Relaxed structures: AgCuIn2

Hydrostatic pressure was applied to AgCuIn2. The atoms and the lattice relaxed at each pressure.

AgCuIn2 (Pmm2), unstable to distortion according to a learned potential, relaxed in r2SCAN (VASP):
{"group": "Pmm2", "cell": {"a": 3.163, "b": 4.309, "c": 5.671}, "sites": [["Ag", "1a", 0, 0, 0.8133], ["Cu", "1c", 0.5, 0, 0.3572], ["In", "1b", 0, 0.5, 0.4821], ["In", "1d", 0.5, 0.5, 0.014]]}

AgCuIn2 (Pmm2), unstable to distortion according to a learned potential, relaxed in PBEsol (VASP):
{"group": "Pmm2", "cell": {"a": 3.134, "b": 4.335, "c": 5.487}, "sites": [["Ag", "1a", 0, 0, 0.8222], ["Cu", "1c", 0.5, 0, 0.3463], ["In", "1b", 0, 0.5, 0.487], ["In", "1d", 0.5, 0.5, 0.0111]]}

AgCuIn2 (Pmm2), unstable to distortion according to a learned potential, relaxed in LDA (CP2K):
{"group": "Pmm2", "cell": {"a": 3.11, "b": 4.224, "c": 5.56}, "sites": [["Ag", "1a", 0, 0, 0.8161], ["Cu", "1c", 0.5, 0, 0.3521], ["In", "1b", 0, 0.5, 0.4842], ["In", "1d", 0.5, 0.5, 0.0142]]}

AgCuIn2 (Pmm2), at 4 GPa, relaxed in r2SCAN (VASP):
{"group": "Pmm2", "cell": {"a": 3.121, "b": 4.329, "c": 5.409}, "sites": [["Ag", "1a", 0, 0, 0.826], ["Cu", "1c", 0.5, 0, 0.3412], ["In", "1b", 0, 0.5, 0.4879], ["In", "1d", 0.5, 0.5, 0.0116]]}

AgCuIn2 (Pmm2), at 4 GPa, relaxed in PBEsol (VASP):
{"group": "Pmm2", "cell": {"a": 3.098, "b": 4.306, "c": 5.336}, "sites": [["Ag", "1a", 0, 0, 0.8274], ["Cu", "1c", 0.5, 0, 0.3408], ["In", "1b", 0, 0.5, 0.4886], ["In", "1d", 0.5, 0.5, 0.01]]}

AgCuIn2 (Pmm2), at 4 GPa, relaxed in LDA (CP2K):
{"group": "Pmm2", "cell": {"a": 3.071, "b": 4.253, "c": 5.335}, "sites": [["Ag", "1a", 0, 0, 0.8253], ["Cu", "1c", 0.5, 0, 0.3422], ["In", "1b", 0, 0.5, 0.4877], ["In", "1d", 0.5, 0.5, 0.0114]]}

AgCuIn2 (Pmm2), at 8 GPa, relaxed in r2SCAN (VASP):
{"group": "Pmm2", "cell": {"a": 3.079, "b": 4.3, "c": 5.312}, "sites": [["Ag", "1a", 0, 0, 0.8274], ["Cu", "1c", 0.5, 0, 0.3402], ["In", "1b", 0, 0.5, 0.4885], ["In", "1d", 0.5, 0.5, 0.0106]]}

AgCuIn2 (Pmm2), at 8 GPa, relaxed in PBEsol (VASP):
{"group": "Pmm2", "cell": {"a": 3.056, "b": 4.277, "c": 5.251}, "sites": [["Ag", "1a", 0, 0, 0.8286], ["Cu", "1c", 0.5, 0, 0.3394], ["In", "1b", 0, 0.5, 0.4891], ["In", "1d", 0.5, 0.5, 0.0095]]}

AgCuIn2 (Pmm2), at 8 GPa, relaxed in LDA (CP2K):
{"group": "Pmm2", "cell": {"a": 3.038, "b": 4.231, "c": 5.24}, "sites": [["Ag", "1a", 0, 0, 0.8273], ["Cu", "1c", 0.5, 0, 0.3404], ["In", "1b", 0, 0.5, 0.4884], ["In", "1d", 0.5, 0.5, 0.0106]]}

AgCuIn2 (Pmm2), at 16 GPa, relaxed in r2SCAN (VASP):
{"group": "Pmm2", "cell": {"a": 3.01, "b": 4.257, "c": 5.165}, "sites": [["Ag", "1a", 0, 0, 0.8291], ["Cu", "1c", 0.5, 0, 0.3383], ["In", "1b", 0, 0.5, 0.4896], ["In", "1d", 0.5, 0.5, 0.0096]]}

AgCuIn2 (Pmm2), at 16 GPa, relaxed in PBEsol (VASP):
{"group": "Pmm2", "cell": {"a": 2.989, "b": 4.232, "c": 5.12}, "sites": [["Ag", "1a", 0, 0, 0.8297], ["Cu", "1c", 0.5, 0, 0.338], ["In", "1b", 0, 0.5, 0.49], ["In", "1d", 0.5, 0.5, 0.009]]}

AgCuIn2 (Pmm2), at 16 GPa, relaxed in LDA (CP2K):
{"group": "Pmm2", "cell": {"a": 2.977, "b": 4.195, "c": 5.106}, "sites": [["Ag", "1a", 0, 0, 0.829], ["Cu", "1c", 0.5, 0, 0.3386], ["In", "1b", 0, 0.5, 0.4894], ["In", "1d", 0.5, 0.5, 0.0097]]}
